Relaxed structures: In6PAs2Sb3

In In6PAs2Sb3, every In atom was replaced by Al or Ga. Each began in the structure of In6PAs2Sb3, and the atoms and the lattice relaxed within its symmetry.

In6PAs2Sb3 (P3m1), relaxed in r2SCAN:
{"group": "P3m1", "cell": {"a": 4.455, "c": 21.87}, "sites": [["As", "1a", 0, 0, 0.1271], ["As", "1b", "1/3", "2/3", 0.2856], ["In", "1a", 0, 0, 0.0063], ["In", "1a", 0, 0, 0.501], ["In", "1b", "1/3", "2/3", 0.1642], ["In", "1b", "1/3", "2/3", 0.6784], ["In", "1c", "2/3", "1/3", 0.3229], ["In", "1c", "2/3", "1/3", 0.8287], ["P", "1b", "1/3", "2/3", 0.7953], ["Sb", "1a", 0, 0, 0.6298], ["Sb", "1c", "2/3", "1/3", 0.4527], ["Sb", "1c", "2/3", "1/3", 0.9583]]}

In6PAs2Sb3 (P3m1), relaxed in PBEsol:
{"group": "P3m1", "cell": {"a": 4.433, "c": 21.758}, "sites": [["As", "1a", 0, 0, 0.1271], ["As", "1b", "1/3", "2/3", 0.2857], ["In", "1a", 0, 0, 0.0062], ["In", "1a", 0, 0, 0.5011], ["In", "1b", "1/3", "2/3", 0.1641], ["In", "1b", "1/3", "2/3", 0.6786], ["In", "1c", "2/3", "1/3", 0.3228], ["In", "1c", "2/3", "1/3", 0.8285], ["P", "1b", "1/3", "2/3", 0.7956], ["Sb", "1a", 0, 0, 0.6298], ["Sb", "1c", "2/3", "1/3", 0.4526], ["Sb", "1c", "2/3", "1/3", 0.958]]}

In6PAs2Sb3 (P3m1), relaxed in r2SCAN+D4:
{"group": "P3m1", "cell": {"a": 4.439, "c": 21.794}, "sites": [["As", "1a", 0, 0, 0.1272], ["As", "1b", "1/3", "2/3", 0.2856], ["In", "1a", 0, 0, 0.0063], ["In", "1a", 0, 0, 0.501], ["In", "1b", "1/3", "2/3", 0.1641], ["In", "1b", "1/3", "2/3", 0.6785], ["In", "1c", "2/3", "1/3", 0.3228], ["In", "1c", "2/3", "1/3", 0.8286], ["P", "1b", "1/3", "2/3", 0.7955], ["Sb", "1a", 0, 0, 0.6297], ["Sb", "1c", "2/3", "1/3", 0.4526], ["Sb", "1c", "2/3", "1/3", 0.9582]]}

Al6PAs2Sb3 (P3m1), relaxed in r2SCAN:
{"group": "P3m1", "cell": {"a": 4.166, "c": 20.474}, "sites": [["Al", "1a", 0, 0, 0.0072], ["Al", "1a", 0, 0, 0.5006], ["Al", "1b", "1/3", "2/3", 0.1644], ["Al", "1b", "1/3", "2/3", 0.6794], ["Al", "1c", "2/3", "1/3", 0.3218], ["Al", "1c", "2/3", "1/3", 0.8283], ["As", "1a", 0, 0, 0.1275], ["As", "1b", "1/3", "2/3", 0.2848], ["P", "1b", "1/3", "2/3", 0.7955], ["Sb", "1a", 0, 0, 0.6303], ["Sb", "1c", "2/3", "1/3", 0.4519], ["Sb", "1c", "2/3", "1/3", 0.9583]]}

Al6PAs2Sb3 (P3m1), relaxed in PBEsol:
{"group": "P3m1", "cell": {"a": 4.156, "c": 20.427}, "sites": [["Al", "1a", 0, 0, 0.0071], ["Al", "1a", 0, 0, 0.5007], ["Al", "1b", "1/3", "2/3", 0.1643], ["Al", "1b", "1/3", "2/3", 0.6796], ["Al", "1c", "2/3", "1/3", 0.3218], ["Al", "1c", "2/3", "1/3", 0.828], ["As", "1a", 0, 0, 0.1276], ["As", "1b", "1/3", "2/3", 0.2849], ["P", "1b", "1/3", "2/3", 0.7958], ["Sb", "1a", 0, 0, 0.6304], ["Sb", "1c", "2/3", "1/3", 0.4518], ["Sb", "1c", "2/3", "1/3", 0.958]]}

Al6PAs2Sb3 (P3m1), relaxed in r2SCAN+D4:
{"group": "P3m1", "cell": {"a": 4.151, "c": 20.408}, "sites": [["Al", "1a", 0, 0, 0.0073], ["Al", "1a", 0, 0, 0.5006], ["Al", "1b", "1/3", "2/3", 0.1644], ["Al", "1b", "1/3", "2/3", 0.6795], ["Al", "1c", "2/3", "1/3", 0.3217], ["Al", "1c", "2/3", "1/3", 0.8283], ["As", "1a", 0, 0, 0.1276], ["As", "1b", "1/3", "2/3", 0.2848], ["P", "1b", "1/3", "2/3", 0.7956], ["Sb", "1a", 0, 0, 0.6302], ["Sb", "1c", "2/3", "1/3", 0.4517], ["Sb", "1c", "2/3", "1/3", 0.9583]]}

Ga6PAs2Sb3 (P3m1), relaxed in r2SCAN:
{"group": "P3m1", "cell": {"a": 4.152, "c": 20.359}, "sites": [["As", "1a", 0, 0, 0.1267], ["As", "1b", "1/3", "2/3", 0.2852], ["Ga", "1a", 0, 0, 0.0063], ["Ga", "1a", 0, 0, 0.501], ["Ga", "1b", "1/3", "2/3", 0.1642], ["Ga", "1b", "1/3", "2/3", 0.6784], ["Ga", "1c", "2/3", "1/3", 0.323], ["Ga", "1c", "2/3", "1/3", 0.8284], ["P", "1b", "1/3", "2/3", 0.7943], ["Sb", "1a", 0, 0, 0.6304], ["Sb", "1c", "2/3", "1/3", 0.4533], ["Sb", "1c", "2/3", "1/3", 0.9587]]}

Ga6PAs2Sb3 (P3m1), relaxed in PBEsol:
{"group": "P3m1", "cell": {"a": 4.141, "c": 20.3}, "sites": [["As", "1a", 0, 0, 0.1269], ["As", "1b", "1/3", "2/3", 0.2854], ["Ga", "1a", 0, 0, 0.0064], ["Ga", "1a", 0, 0, 0.5011], ["Ga", "1b", "1/3", "2/3", 0.1641], ["Ga", "1b", "1/3", "2/3", 0.6791], ["Ga", "1c", "2/3", "1/3", 0.3223], ["Ga", "1c", "2/3", "1/3", 0.8282], ["P", "1b", "1/3", "2/3", 0.7949], ["Sb", "1a", 0, 0, 0.6303], ["Sb", "1c", "2/3", "1/3", 0.4529], ["Sb", "1c", "2/3", "1/3", 0.9585]]}

Ga6PAs2Sb3 (P3m1), relaxed in r2SCAN+D4:
{"group": "P3m1", "cell": {"a": 4.133, "c": 20.276}, "sites": [["As", "1a", 0, 0, 0.1268], ["As", "1b", "1/3", "2/3", 0.2852], ["Ga", "1a", 0, 0, 0.0063], ["Ga", "1a", 0, 0, 0.5011], ["Ga", "1b", "1/3", "2/3", 0.1642], ["Ga", "1b", "1/3", "2/3", 0.6785], ["Ga", "1c", "2/3", "1/3", 0.3229], ["Ga", "1c", "2/3", "1/3", 0.8283], ["P", "1b", "1/3", "2/3", 0.7944], ["Sb", "1a", 0, 0, 0.6304], ["Sb", "1c", "2/3", "1/3", 0.4532], ["Sb", "1c", "2/3", "1/3", 0.9586]]}

Ga6PAs2Sb3 (P3m1), held on the lattice of In6PAs2Sb3, relaxed in r2SCAN:
{"group": "P3m1", "cell": {"a": 4.455, "c": 21.87}, "sites": [["As", "1a", 0, 0, 0.1252], ["As", "1b", "1/3", "2/3", 0.2842], ["Ga", "1a", 0, 0, 0.0059], ["Ga", "1a", 0, 0, 0.5012], ["Ga", "1b", "1/3", "2/3", 0.1641], ["Ga", "1b", "1/3", "2/3", 0.6789], ["Ga", "1c", "2/3", "1/3", 0.3225], ["Ga", "1c", "2/3", "1/3", 0.8289], ["P", "1b", "1/3", "2/3", 0.7923], ["Sb", "1a", 0, 0, 0.6318], ["Sb", "1c", "2/3", "1/3", 0.455], ["Sb", "1c", "2/3", "1/3", 0.96]]}

Ga6PAs2Sb3 (P3m1), held on the lattice of In6PAs2Sb3, relaxed in PBEsol:
{"group": "P3m1", "cell": {"a": 4.433, "c": 21.758}, "sites": [["As", "1a", 0, 0, 0.1253], ["As", "1b", "1/3", "2/3", 0.2845], ["Ga", "1a", 0, 0, 0.0059], ["Ga", "1a", 0, 0, 0.5012], ["Ga", "1b", "1/3", "2/3", 0.164], ["Ga", "1b", "1/3", "2/3", 0.6789], ["Ga", "1c", "2/3", "1/3", 0.3224], ["Ga", "1c", "2/3", "1/3", 0.8288], ["P", "1b", "1/3", "2/3", 0.7925], ["Sb", "1a", 0, 0, 0.6316], ["Sb", "1c", "2/3", "1/3", 0.4548], ["Sb", "1c", "2/3", "1/3", 0.9599]]}

Ga6PAs2Sb3 (P3m1), held on the lattice of In6PAs2Sb3, relaxed in r2SCAN+D4:
{"group": "P3m1", "cell": {"a": 4.439, "c": 21.794}, "sites": [["As", "1a", 0, 0, 0.1252], ["As", "1b", "1/3", "2/3", 0.2843], ["Ga", "1a", 0, 0, 0.0059], ["Ga", "1a", 0, 0, 0.5012], ["Ga", "1b", "1/3", "2/3", 0.1641], ["Ga", "1b", "1/3", "2/3", 0.6787], ["Ga", "1c", "2/3", "1/3", 0.3227], ["Ga", "1c", "2/3", "1/3", 0.8289], ["P", "1b", "1/3", "2/3", 0.7924], ["Sb", "1a", 0, 0, 0.6317], ["Sb", "1c", "2/3", "1/3", 0.4549], ["Sb", "1c", "2/3", "1/3", 0.9599]]}
